Relaxed structures: BeZn3S2Se2

In BeZn3S2Se2, a fraction x of the Se atoms was replaced by Te. Every composition used one cell of 8 atoms with 2 of these sites, and the atoms and the lattice relaxed.

BeZn3S2Se2 (Amm2), relaxed in PBEsol+U (VASP):
{"group": "Amm2", "cell": {"a": 3.763, "b": 7.507, "c": 10.651}, "sites": [["Be", "2a", 0, 0, 0.5063], ["S", "4d", 0, 0.2372, 0.6193], ["Se", "2b", 0.5, 0, 0.3852], ["Se", "2b", 0.5, 0, 0.876], ["Zn", "2a", 0, 0, 0.0086], ["Zn", "4e", 0.5, 0.2494, 0.2426]]}

BeZn3S2TeSe (Amm2), relaxed in PBEsol (our DFT code):
{"group": "Amm2", "cell": {"a": 3.893, "b": 7.719, "c": 10.971}, "sites": [["Be", "2a", 0, 0, 0.5165], ["S", "4d", 0, 0.235, 0.6188], ["Se", "2b", 0.5, 0, 0.8774], ["Te", "2b", 0.5, 0, 0.3857], ["Zn", "2a", 0, 0, 0.0071], ["Zn", "4e", 0.5, 0.241, 0.7379]]}

BeZn3S2TeSe (Amm2), relaxed in PBEsol+U (VASP):
{"group": "Amm2", "cell": {"a": 3.857, "b": 7.662, "c": 10.87}, "sites": [["Be", "2a", 0, 0, 0.5166], ["S", "4d", 0, 0.2371, 0.6199], ["Se", "2b", 0.5, 0, 0.8775], ["Te", "2b", 0.5, 0, 0.3838], ["Zn", "2a", 0, 0, 0.0074], ["Zn", "4e", 0.5, 0.2394, 0.7375]]}

BeZn3S2Te2 (Amm2), relaxed in PBEsol (our DFT code):
{"group": "Amm2", "cell": {"a": 3.98, "b": 7.898, "c": 11.152}, "sites": [["Be", "2a", 0, 0, 0.5153], ["S", "4d", 0, 0.2338, 0.6189], ["Te", "2b", 0.5, 0, 0.385], ["Te", "2b", 0.5, 0, 0.8774], ["Zn", "2a", 0, 0, 0.0186], ["Zn", "4e", 0.5, 0.2499, 0.2329]]}
